Relaxed structures: CuHfN2

A uniaxial stress strained CuHfN2 along [0001]. Positive strain is tensile. Indices refer to the conventional cell of the ordered crystal (P3m1). The atoms and the rest of the lattice relaxed, so that the only stress is the imposed one.

CuHfN2 (P3m1), -1.5% uniaxial strain along [0001], relaxed in PBE (VASP):
{"group": "P3m1", "cell": {"a": 3.264, "c": 5.123}, "sites": [["Cu", "1a", 0, 0, 0.4428], ["Hf", "1b", "1/3", "2/3", 0.0065], ["N", "1a", 0, 0, 0.8178], ["N", "1c", "2/3", "1/3", 0.263]]}

CuHfN2 (P3m1), -3% uniaxial strain along [0001], relaxed in PBE (VASP):
{"group": "P3m1", "cell": {"a": 3.276, "c": 5.045}, "sites": [["Cu", "1a", 0, 0, 0.4407], ["Hf", "1b", "1/3", "2/3", 0.0063], ["N", "1a", 0, 0, 0.8184], ["N", "1c", "2/3", "1/3", 0.2646]]}

CuHfN2 (P3m1), -4.5% uniaxial strain along [0001], relaxed in PBE (VASP):
{"group": "P3m1", "cell": {"a": 3.29, "c": 4.967}, "sites": [["Cu", "1a", 0, 0, 0.4385], ["Hf", "1b", "1/3", "2/3", 0.006], ["N", "1a", 0, 0, 0.8193], ["N", "1c", "2/3", "1/3", 0.2662]]}

CuHfN2 (P3m1), -4.5% uniaxial strain along [0001], other dimensions held, relaxed in PBE (VASP):
{"group": "P3m1", "cell": {"a": 3.252, "c": 4.967}, "sites": [["Cu", "1a", 0, 0, 0.4387], ["Hf", "1b", "1/3", "2/3", 0.0063], ["N", "1a", 0, 0, 0.8174], ["N", "1c", "2/3", "1/3", 0.2676]]}
